Crystal record: Na2NiSbF7 (Imma)

The starting structure is that of Na2NiVF7 (Imma), with V replaced by Sb.

VASP relaxed the atoms and the lattice in PBE+U, with PBE PAW potentials (F, Na_pv, Ni_pv, Sb), a 520 eV cutoff, Gaussian smearing of 0.05 eV, U = 6.2 eV on Ni d and 4×4×4 k-points along the computed cell's own vectors. r2SCAN was run once at that geometry, with no U, from the same starting spins. The spins are collinear and spin–orbit coupling is left out, so no moment has an orbital part. An atom's moment is the part within a sphere round it, so the atoms' moments needn't add up to the cell's. In a test, such moments on V to Ni lay typically 0.2 to 0.4 μB from measured ordered moments. In a test, a search of spin orders like the one below ended with antiparallel spins for three in four known antiferromagnets, and with parallel ones for seven in eight ferromagnets.

Computing times, on virtual CPUs of a shared server
Method | k-points | Work | Runs | Total CPU time
PBE+U (VASP) | 4×4×4 | 1 cell of 22 atoms, relaxed | 5 | 4.4 h
r2SCAN (VASP) | 4×4×4 | 1 cell of 22 atoms, fixed geometry | 1 | 2.1 h
A total includes any relaxation, mostly from another method's geometry, and further runs for band edges, spin states, other properties or references, whose cells and meshes can differ.

A machine-learned potential finds that the relaxed structure, once disturbed, distorts and gains about 21 meV per atom or more. The PBE+U formation energy is against the pure elements, each relaxed by the same method but with no U on Ni. It includes the fitted corrections of Wang et al. (2021) that the Materials Project uses: −0.462 eV for each F and −2.541 eV for each Ni. In a test on known compounds, such values lay typically 0.05 eV per atom from measured enthalpies, and over 0.18 in one case of ten. It doesn't show whether the crystal is stable against other compounds.

The crystal is orthorhombic (Imma). Its 22-atom cell in POSCAR format:
Na2NiSbF7
1.0
-3.8372 5.3897 3.8615
3.8372 -5.3897 3.8615
3.8372 5.3897 -3.8615
F Na Ni Sb
14 4 2 2
Direct
0.4576 0.2076 0.25
0.5424 0.7924 0.75
0.1383 0.7443 0.394
0.8617 0.2557 0.606
0.1496 0.2557 0.894
0.8504 0.7443 0.106
0.8222 0.2135 0.1512
0.1778 0.3289 0.3913
0.4376 0.3289 0.6512
0.5624 0.2135 0.8913
0.1778 0.7865 0.8488
0.8222 0.6711 0.6087
0.5624 0.6711 0.3488
0.4376 0.7865 0.1087
0 0.5 0
0 0 0.5
0 0 0
0.5 0 0.5
0.5 0 0
0.5 0.5 0.5
0.5 0.5 0
0 0.5 0.5

Spin moments in μB, in the same order of atoms:
PBE+U: 0.00 0.00 0.00 0.00 0.00 0.00 0.02 −0.02 −0.02 0.02 0.02 −0.02 −0.02 0.02 0.00 0.00 0.00 0.00 1.83 −1.83 0.00 0.00
r2SCAN: 0.00 0.00 0.00 0.00 0.00 0.00 0.03 −0.03 −0.03 0.03 0.03 −0.03 −0.03 0.03 0.00 0.00 0.00 0.00 1.75 −1.75 0.00 0.00

Net spin moment of the 22-atom cell: PBE+U gives 0.00 μB, r2SCAN gives 0.00 μB
Formation energy: PBE+U gives −2.700 eV/atom
Volume: PBE+U gives 14.52 Å³ per atom

In PBE+U the state given has antiparallel spins that cancel, and a gap at the computed k-points. Its spins started with sizes of 3 μB on Ni. The crystal was first relaxed from a start with parallel spins, and one other pattern of signs was then tried at that geometry. That lay 13 meV per atom of Ni below the first state, so it was relaxed in its turn and is the one given. The first had parallel spins, with a net moment of 4.00 μB for this cell. An order that wasn't tried may lie lower. The relaxation kept the symmetry of the atoms and their starting spins. Any distortions of under 0.02 Å were then averaged out.